Computed properties of Cd2ZnSe2Te (I-4m2)

The starting structure is that of CdSe (F-43m), with 1/3 of the Se replaced by Te and 1/3 of the Cd replaced by Zn in one ordered arrangement.

We optimised the atoms and lattice with plane-wave PBEsol in VASP, keeping the symmetry. We then ran G0W0@r2SCAN (VASP) on the result. For comparison we relaxed it with the machine-learned potential SevenNet-0.

Computing times, on virtual CPUs of a shared Intel Xeon server
Method | k-points | One run
PBEsol (VASP) | 9×9×9 | not given
r2SCAN (GPAW) | 9×9×9 | 17 min on 8 CPUs
MS-B86bl (VASP) | 9×9×9 | not given
B1WC (VASP) | 5×5×5 | not given
HSE06 (VASP) | 5×5×5 | not given
G0W0@r2SCAN (VASP) | 3×3×3 | not given
evGW0@r2SCAN (VASP) | 3×3×3 | not given
SevenNet-0 | n/a | under 1 s on 1 CPU
One run is the wall time to compute the 6-atom cell from scratch, at fixed geometry with those k-points, plus any analysis of its bands, orbitals and charges, which differs between methods.

The G0W0@r2SCAN gap is rough, as its basis and k-mesh aren't fully converged. Spin-orbit coupling is left out of the properties listed below, though the crystal holds Te.

The crystal is tetragonal (I-4m2). Its primitive cell in POSCAR format:
Cd2ZnSe2Te
1.0
0 -4.285 0
-4.285 0 0
2.1425 -2.1425 -9.1445
Zn Se Cd Te
1 2 2 1
Direct
0 0 0
0.4307 0.0693 0.1386
0.0693 0.4307 0.8614
0.3462 0.6538 0.3076
0.6538 0.3462 0.6924
0.75 0.75 0.5

Zn has 4 Se at 2.49 Å; Cd has 2 Se at 2.64 and 2 Te at 2.77 Å.

Property | Method and value
Band gap (eV) | PBEsol gives 0.48, G0W0@r2SCAN gives 1.65
Formation energy (eV/atom) | PBEsol gives −0.500, SevenNet-0 gives −0.589
Volume per atom (Å³) | PBEsol gives 27.98, SevenNet-0 gives 29.59
Bulk modulus (GPa) | PBEsol gives 52, SevenNet-0 gives 44
Shear modulus (GPa) | PBEsol gives 17, SevenNet-0 gives 14
Debye temperature from elasticity (K) | PBEsol gives 193, SevenNet-0 gives 174

In PBEsol the gap is direct; the valence edge is mainly Te p and Se p; the conduction edge is mainly Cd s, Se s and Zn s. The self-consistent evGW0@r2SCAN in the program VASP gives a band gap of 1.76 eV.

At 0 K, PBEsol finds no imaginary vibration at the zone centre.